Relaxed structures from a DFT study of SiGe (F-43m) with Al on 0.926% of the Ge sites (2.2×10²⁰ cm⁻³); ordered alloy, periodic array of neutral dopants, at the undoped r2SCAN lattice

They can include metastable forms, forms that only their symmetry keeps from distorting, and reference structures, such as a clean host or a free molecule. Many lattices were held, and may come from another functional.

A doped cell (1 Al, 107 Ge and 108 Si atoms), relaxed in r2SCAN on the undoped crystal's lattice:
216
Lattice="16.6404 0 0 0 16.6404 0 0 0 16.6404" pbc="T T T"
Al 0 0 0
Ge 5.542 0 0
Ge 11.098 0 0
Ge 2.778 2.778 0.017
Ge 8.32 2.771 0
Ge 0 5.542 0
Ge 5.553 5.553 0.001
Ge 11.087 5.553 -0.001
Ge 2.771 8.32 0
Ge 8.32 8.32 0
Ge 13.869 8.32 0
Ge 0 11.098 0
Ge 5.553 11.087 -0.001
Ge 11.087 11.087 0.001
Ge 8.32 13.869 0
Ge 13.862 13.862 0.017
Si 1.395 1.395 1.395
Si 6.931 1.386 1.386
Si 12.49 1.386 1.386
Si 4.169 4.169 1.382
Si 9.708 4.159 1.387
Si 15.255 4.15 1.386
Si 1.386 6.931 1.386
Si 6.937 6.937 1.387
Si 12.481 6.933 1.387
Si 4.159 9.708 1.387
Si 9.704 9.704 1.387
Si 15.254 9.71 1.386
Si 1.386 12.49 1.386
Si 6.933 12.481 1.387
Si 12.472 12.472 1.382
Si 15.245 15.245 1.395
Si 4.15 15.255 1.386
Si 9.71 15.254 1.386
Ge 2.778 0.017 2.778
Ge 8.32 0 2.771
Ge 0.017 2.778 2.778
Ge 5.544 2.774 2.774
Ge 11.098 2.77 2.77
Ge 2.774 5.544 2.774
Ge 8.321 5.546 2.773
Ge 13.87 5.543 2.77
Ge 0 8.32 2.771
Ge 5.546 8.321 2.773
Ge 11.094 8.32 2.773
Ge 2.77 11.098 2.77
Ge 8.32 11.094 2.773
Ge 13.866 11.096 2.774
Ge 5.543 13.87 2.77
Ge 11.096 13.866 2.774
Ge 16.624 13.862 2.778
Ge 13.862 16.624 2.778
Si 4.169 1.382 4.169
Si 9.708 1.387 4.159
Si 15.255 1.386 4.15
Si 1.382 4.169 4.169
Si 6.934 4.159 4.159
Si 12.482 4.158 4.158
Si 4.159 6.934 4.159
Si 9.708 6.933 4.16
Si 15.254 6.933 4.159
Si 1.387 9.708 4.159
Si 6.933 9.708 4.16
Si 12.481 9.706 4.159
Si 4.158 12.482 4.158
Si 9.706 12.481 4.159
Si 15.259 12.472 4.169
Si 1.386 15.255 4.15
Si 6.933 15.254 4.159
Si 12.472 15.259 4.169
Ge 0 0 5.542
Ge 2.774 2.774 5.544
Ge 8.321 2.773 5.546
Ge 13.87 2.77 5.543
Ge 5.545 5.545 5.545
Ge 11.095 5.545 5.545
Ge 2.773 8.321 5.546
Ge 8.32 8.32 5.548
Ge 13.867 8.32 5.546
Ge 5.545 11.095 5.545
Ge 11.095 11.095 5.545
Ge 2.77 13.87 5.543
Ge 8.32 13.867 5.546
Ge 13.866 13.866 5.544
Ge 5.553 0.001 5.553
Ge 11.087 -0.001 5.553
Ge 0.001 5.553 5.553
Ge -0.001 11.087 5.553
Si 1.386 1.386 6.931
Si 6.937 1.387 6.937
Si 12.481 1.387 6.933
Si 4.159 4.159 6.934
Si 9.708 4.16 6.933
Si 15.254 4.159 6.933
Si 1.387 6.937 6.937
Si 6.933 6.933 6.933
Si 12.481 6.933 6.933
Si 4.16 9.708 6.933
Si 9.707 9.707 6.933
Si 15.253 9.704 6.937
Si 1.387 12.481 6.933
Si 6.933 12.481 6.933
Si 12.481 12.481 6.934
Si 4.159 15.254 6.933
Si 9.704 15.253 6.937
Si 15.254 15.254 6.931
Ge 2.771 0 8.32
Ge 8.32 0 8.32
Ge 13.869 0 8.32
Ge 0 2.771 8.32
Ge 5.546 2.773 8.321
Ge 11.094 2.773 8.32
Ge 2.773 5.546 8.321
Ge 8.32 5.548 8.32
Ge 13.867 5.546 8.32
Ge 0 8.32 8.32
Ge 5.548 8.32 8.32
Ge 11.093 8.32 8.32
Ge 2.773 11.094 8.32
Ge 8.32 11.093 8.32
Ge 13.867 11.094 8.321
Ge 0 13.869 8.32
Ge 5.546 13.867 8.32
Ge 11.094 13.867 8.321
Si 4.159 1.387 9.708
Si 9.704 1.387 9.704
Si 15.254 1.386 9.71
Si 1.387 4.159 9.708
Si 6.933 4.16 9.708
Si 12.481 4.159 9.706
Si 4.16 6.933 9.708
Si 9.707 6.933 9.707
Si 15.253 6.937 9.704
Si 1.387 9.704 9.704
Si 6.933 9.707 9.707
Si 12.481 9.708 9.708
Si 4.159 12.481 9.706
Si 9.708 12.481 9.708
Si 15.254 12.481 9.708
Si 1.386 15.254 9.71
Si 6.937 15.253 9.704
Si 12.481 15.254 9.708
Ge 0 0 11.098
Ge 5.553 -0.001 11.087
Ge 11.087 0.001 11.087
Ge 2.77 2.77 11.098
Ge 8.32 2.773 11.094
Ge 13.866 2.774 11.096
Ge 5.545 5.545 11.095
Ge 11.095 5.545 11.095
Ge -0.001 5.553 11.087
Ge 2.773 8.32 11.094
Ge 8.32 8.32 11.093
Ge 13.867 8.321 11.094
Ge 0.001 11.087 11.087
Ge 5.545 11.095 11.095
Ge 11.095 11.095 11.095
Ge 2.774 13.866 11.096
Ge 8.321 13.867 11.094
Ge 13.87 13.87 11.098
Si 1.386 1.386 12.49
Si 6.933 1.387 12.481
Si 12.472 1.382 12.472
Si 4.158 4.158 12.482
Si 9.706 4.159 12.481
Si 15.259 4.169 12.472
Si 1.387 6.933 12.481
Si 6.933 6.933 12.481
Si 12.481 6.934 12.481
Si 4.159 9.706 12.481
Si 9.708 9.708 12.481
Si 15.254 9.708 12.481
Si 1.382 12.472 12.472
Si 6.934 12.481 12.481
Si 12.482 12.482 12.482
Si 4.169 15.259 12.472
Si 9.708 15.254 12.481
Si 15.255 15.255 12.49
Ge 8.32 0 13.869
Ge 13.862 0.017 13.862
Ge 5.543 2.77 13.87
Ge 11.096 2.774 13.866
Ge 16.624 2.778 13.862
Ge 2.77 5.543 13.87
Ge 8.32 5.546 13.867
Ge 13.866 5.544 13.866
Ge 0 8.32 13.869
Ge 5.546 8.32 13.867
Ge 11.094 8.321 13.867
Ge 2.774 11.096 13.866
Ge 8.321 11.094 13.867
Ge 13.87 11.098 13.87
Ge 0.017 13.862 13.862
Ge 5.544 13.866 13.866
Ge 11.098 13.87 13.87
Ge 2.778 16.624 13.862
Si 15.245 1.395 15.245
Si 1.395 15.245 15.245
Si 4.15 1.386 15.255
Si 9.71 1.386 15.254
Si 1.386 4.15 15.255
Si 6.933 4.159 15.254
Si 12.472 4.169 15.259
Si 4.159 6.933 15.254
Si 9.704 6.937 15.253
Si 15.254 6.931 15.254
Si 1.386 9.71 15.254
Si 6.937 9.704 15.253
Si 12.481 9.708 15.254
Si 4.169 12.472 15.259
Si 9.708 12.481 15.254
Si 15.255 12.49 15.255
Si 6.931 15.254 15.254
Si 12.49 15.255 15.255
Ge 13.862 2.778 16.624
Ge 2.778 13.862 16.624
